Relaxed structures: Hg5SSe2Te2

Films of Hg5SSe2Te2 with (11-20) faces were cut to different thicknesses. Each has the bulk's composition, and bare surfaces. Indices refer to the conventional cell of the ordered crystal (R3m). The in-plane lattice was held at the bulk's, and all atoms relaxed.

Hg5SSe2Te2 (R3m), relaxed in PBE (Quantum ESPRESSO):
{"group": "R3m", "cell": {"a": 4.507, "c": 55.311}, "sites": [["Hg", "3a", 0, 0, 0.0004], ["Hg", "3a", 0, 0, 0.2019], ["Hg", "3a", 0, 0, 0.3982], ["Hg", "3a", 0, 0, 0.5946], ["Hg", "3a", 0, 0, 0.8039], ["S", "3a", 0, 0, 0.5481], ["Se", "3a", 0, 0, 0.1528], ["Se", "3a", 0, 0, 0.3497], ["Te", "3a", 0, 0, 0.7519], ["Te", "3a", 0, 0, 0.9485]]}

The (11-20) surface of Hg5SSe2Te2 (R3m), 4.5 Å film, relaxed in PBE (Quantum ESPRESSO):
20
Lattice="18.6197 0.002 0 -1.0919 7.7299 0 0 0 15.2537" pbc="T T F"
Te 4.536 1.84 6.1
Te 15.445 3.257 6.099
Se 7.89 4.963 6.389
Se 0.15 6.37 6.354
S 12.195 0.154 6.554
Hg 7.036 2.56 7.196
Hg 17.941 3.975 7.219
Hg 2.548 7.142 7.24
Hg 14.533 0.871 7.288
Hg 10.294 5.595 7.311
Hg 10.84 1.73 7.943
Hg 18.487 0.11 8.035
Hg 3.094 3.277 8.014
Hg 13.988 4.736 7.966
Hg 6.49 6.425 8.057
S 11.649 4.019 8.7
Se 8.436 1.099 8.865
Se 0.696 2.505 8.9
Te 3.99 5.705 9.154
Te 14.899 7.122 9.155

The (11-20) surface of Hg5SSe2Te2 (R3m), 6.8 Å film, relaxed in PBE (Quantum ESPRESSO):
30
Lattice="18.6197 0.002 0 -1.0919 7.7299 0 0 0 17.5075" pbc="T T F"
Te 4.412 2.009 6.18
Te 15.258 3.507 6.186
Se 7.871 5.013 6.413
Se -0.003 6.498 6.385
S 12.008 0.277 6.559
Hg 14.4 0.96 6.909
Hg 2.492 7.158 6.881
Hg 7.048 2.558 6.977
Hg 17.902 4.003 7.004
Hg 10.35 5.613 7.101
Se 8.394 1.055 8.754
Hg 11.106 1.415 8.754
Se 0.683 2.531 8.754
Hg 3.465 2.868 8.754
S 11.609 4.066 8.754
Hg 14.279 4.376 8.754
Te 4.039 5.71 8.754
Hg 6.933 6.004 8.754
Te 14.864 7.207 8.754
Hg -0.856 7.487 8.754
Hg 10.35 5.613 10.407
Hg 7.048 2.558 10.531
Hg 17.902 4.003 10.503
Hg 14.4 0.96 10.598
Hg 2.492 7.158 10.626
S 12.008 0.277 10.948
Se 7.871 5.013 11.095
Se -0.003 6.498 11.123
Te 4.412 2.009 11.327
Te 15.258 3.507 11.321

The (11-20) surface of Hg5SSe2Te2 (R3m), 9.0 Å film, relaxed in PBE (Quantum ESPRESSO):
40
Lattice="18.6197 0.002 0 -1.0919 7.7299 0 0 0 19.7612" pbc="T T F"
Te 4.53 1.902 6.005
Te 15.39 3.316 6.004
Se 0.076 6.413 6.306
Se 7.902 4.989 6.396
S 12.109 0.164 6.549
Hg 2.516 7.175 7.042
Hg 14.487 0.901 7.122
Hg 7.027 2.569 7.141
Hg 17.898 3.985 7.135
Hg 10.303 5.582 7.352
Hg 10.929 1.688 8.133
Hg 3.193 3.127 8.15
Hg 14.046 4.565 8.126
Hg 18.606 0.049 8.22
Hg 6.645 6.357 8.259
S 11.62 4.044 8.827
Se 8.405 1.155 8.896
Se 0.657 2.57 8.882
Te 3.953 5.75 8.975
Te 14.842 7.155 9
Te 4.499 1.885 10.787
Te 15.388 3.29 10.761
S 12.166 0.179 10.934
Se 7.859 5.02 10.865
Se 0.111 6.435 10.879
Hg 7.191 2.492 11.503
Hg 18.06 3.914 11.541
Hg 14.592 0.7 11.635
Hg 10.383 5.553 11.628
Hg 2.647 6.992 11.612
Hg 10.849 1.717 12.409
Hg 18.444 0.12 12.626
Hg 13.941 4.766 12.64
Hg 6.481 6.434 12.62
Hg 3.062 3.31 12.719
S 11.563 4.029 13.212
Se 8.448 1.124 13.365
Se 0.622 2.548 13.455
Te 3.984 5.767 13.756
Te 14.844 7.181 13.757
